Relaxed structures: Nb4GaC2P

Films of Nb4GaC2P with (11-20) faces were cut to different thicknesses. Each has the bulk's composition, and bare surfaces. Indices refer to the conventional cell of the ordered crystal (P-6m2). The in-plane lattice was held at the bulk's, and all atoms relaxed.

The (11-20) surface of Nb4GaC2P (P-6m2), 4.8 Å film, relaxed in r2SCAN:
24
Lattice="12.4154 0 0 0 5.608 0 0 0 16.2027" pbc="T T F"
P 6.208 1.118 6.211
Nb 4.451 2.912 6.603
Nb 7.965 2.912 6.603
C 3.248 4.656 6.595
C 9.168 4.656 6.595
Nb 2.258 0.854 6.684
Nb 10.158 0.854 6.684
Ga 0 2.389 6.704
Ga 0 0.006 8.101
Nb 4.631 0.087 8.101
Nb 7.785 0.087 8.101
C 3.361 1.98 8.101
C 9.054 1.98 8.101
P 6.208 3.699 8.101
Nb 2.025 3.77 8.101
Nb 10.39 3.77 8.101
Nb 2.258 0.854 9.519
Nb 10.158 0.854 9.519
Ga 0 2.389 9.499
Nb 4.451 2.912 9.6
Nb 7.965 2.912 9.6
C 3.248 4.656 9.607
C 9.168 4.656 9.607
P 6.208 1.118 9.992

The (11-20) surface of Nb4GaC2P (P-6m2), 4.8 Å film, relaxed in PBEsol:
24
Lattice="12.4125 0 0 0 5.5463 0 0 0 16.2027" pbc="T T F"
P 6.206 1.09 6.251
Nb 4.462 2.874 6.612
Nb 7.951 2.874 6.612
C 3.278 4.626 6.604
C 9.135 4.626 6.604
Nb 2.219 0.837 6.711
Nb 10.194 0.837 6.711
Ga 0 2.45 6.717
Nb 4.635 0.077 8.101
Nb 7.778 0.077 8.101
C 3.374 1.921 8.101
C 9.039 1.921 8.101
P 6.206 3.647 8.101
Nb 2.079 3.711 8.101
Nb 10.334 3.711 8.101
Ga 0 5.515 8.101
Nb 2.219 0.837 9.491
Nb 10.194 0.837 9.491
Ga 0 2.45 9.485
Nb 4.462 2.874 9.591
Nb 7.951 2.874 9.591
C 3.278 4.626 9.599
C 9.135 4.626 9.599
P 6.206 1.09 9.952

The (11-20) surface of Nb4GaC2P (P-6m2), 6.4 Å film, relaxed in r2SCAN:
32
Lattice="12.4154 0 0 0 5.608 0 0 0 17.8041" pbc="T T F"
P 6.208 1.137 6.162
Nb 2.257 0.864 6.62
Nb 10.159 0.864 6.62
Nb 4.419 2.875 6.599
Nb 7.997 2.875 6.599
C 3.236 4.647 6.572
C 9.179 4.647 6.572
Ga 0 2.362 7.107
Ga 0 5.514 7.853
P 6.208 3.747 8.041
Nb 4.564 0.051 8.085
Nb 7.851 0.051 8.085
C 3.324 1.938 8.124
C 9.092 1.938 8.124
Nb 2.106 3.807 8.168
Nb 10.31 3.807 8.168
Nb 2.106 1.003 9.636
Nb 10.31 1.003 9.636
Nb 4.564 2.855 9.719
Nb 7.851 2.855 9.719
C 3.324 4.742 9.68
C 9.092 4.742 9.68
P 6.208 0.943 9.763
Ga 0 2.71 9.951
Ga 0 5.166 10.698
Nb 4.419 0.071 11.205
Nb 7.997 0.071 11.205
C 3.236 1.843 11.232
C 9.179 1.843 11.232
Nb 2.257 3.668 11.184
Nb 10.159 3.668 11.184
P 6.208 3.941 11.642

The (11-20) surface of Nb4GaC2P (P-6m2), 6.4 Å film, relaxed in PBEsol:
32
Lattice="12.4125 0 0 0 5.5463 0 0 0 17.8041" pbc="T T F"
P 6.206 1.108 6.243
Nb 2.221 0.844 6.642
Nb 10.192 0.844 6.642
Nb 4.424 2.847 6.616
Nb 7.989 2.847 6.616
C 3.249 4.606 6.575
C 9.163 4.606 6.575
Ga 0 2.412 7.023
Ga 0 5.467 7.905
Nb 4.556 0.052 8.084
Nb 7.857 0.052 8.084
C 3.318 1.903 8.122
C 9.094 1.903 8.122
P 6.206 3.692 8.051
Nb 2.125 3.745 8.162
Nb 10.288 3.745 8.162
Nb 2.125 0.972 9.642
Nb 10.288 0.972 9.642
Nb 4.556 2.825 9.72
Nb 7.857 2.825 9.72
C 3.318 4.676 9.682
C 9.094 4.676 9.682
P 6.206 0.918 9.753
Ga 0 2.694 9.899
Ga 0 5.185 10.782
Nb 4.424 0.074 11.188
Nb 7.989 0.074 11.188
C 3.249 1.833 11.229
C 9.163 1.833 11.229
Nb 2.221 3.617 11.162
Nb 10.192 3.617 11.162
P 6.206 3.881 11.561

The (11-20) surface of Nb4GaC2P (P-6m2), 8.0 Å film, relaxed in r2SCAN:
40
Lattice="12.4154 0 0 0 5.608 0 0 0 19.4054" pbc="T T F"
P 6.208 1.12 6.179
C 3.205 4.638 6.544
C 9.211 4.638 6.544
Nb 2.171 0.814 6.63
Nb 10.245 0.814 6.63
Nb 4.422 2.87 6.604
Nb 7.993 2.87 6.604
Ga 0 2.474 6.781
Nb 4.533 0.043 8.031
Nb 7.882 0.043 8.031
P 6.208 3.758 7.998
Ga 0 0.05 8.098
C 3.297 1.914 8.09
C 9.118 1.914 8.09
Nb 2.08 3.756 8.126
Nb 10.336 3.756 8.126
Nb 2.2 0.958 9.703
P 6.208 0.953 9.703
Nb 10.216 0.958 9.703
Ga 0 2.691 9.703
Nb 4.509 2.842 9.703
Nb 7.906 2.842 9.703
C 3.288 4.706 9.703
C 9.127 4.706 9.703
Ga 0 0.05 11.307
C 3.297 1.914 11.316
C 9.118 1.914 11.316
Nb 2.08 3.756 11.279
Nb 10.336 3.756 11.279
Nb 4.533 0.043 11.375
Nb 7.882 0.043 11.375
P 6.208 3.758 11.408
Ga 0 2.474 12.624
Nb 2.171 0.814 12.775
Nb 10.245 0.814 12.775
Nb 4.422 2.87 12.801
Nb 7.993 2.87 12.801
C 3.205 4.638 12.861
C 9.211 4.638 12.861
P 6.208 1.12 13.226

The (11-20) surface of Nb4GaC2P (P-6m2), 8.0 Å film, relaxed in PBEsol:
40
Lattice="12.4125 0 0 0 5.5463 0 0 0 19.4054" pbc="T T F"
P 6.206 1.097 6.272
Nb 4.427 2.843 6.629
Nb 7.985 2.843 6.629
C 3.215 4.6 6.565
C 9.197 4.6 6.565
Nb 2.152 0.807 6.664
Nb 10.26 0.807 6.664
Ga 0 2.478 6.827
P 6.206 3.704 8.02
Ga 0 0.017 8.112
Nb 4.531 0.04 8.056
Nb 7.881 0.04 8.056
C 3.296 1.881 8.099
C 9.117 1.881 8.099
Nb 2.101 3.714 8.144
Nb 10.312 3.714 8.144
Nb 2.185 0.948 9.703
P 6.206 0.935 9.703
Nb 10.228 0.948 9.703
Ga 0 2.709 9.703
Nb 4.504 2.802 9.703
Nb 7.908 2.802 9.703
C 3.291 4.656 9.703
C 9.121 4.656 9.703
Ga 0 0.017 11.293
Nb 4.531 0.04 11.35
Nb 7.881 0.04 11.35
C 3.296 1.881 11.306
C 9.117 1.881 11.306
Nb 2.101 3.714 11.261
Nb 10.312 3.714 11.261
P 6.206 3.704 11.385
Ga 0 2.478 12.579
Nb 2.152 0.807 12.742
Nb 10.26 0.807 12.742
Nb 4.427 2.843 12.776
Nb 7.985 2.843 12.776
C 3.215 4.6 12.84
C 9.197 4.6 12.84
P 6.206 1.097 13.134
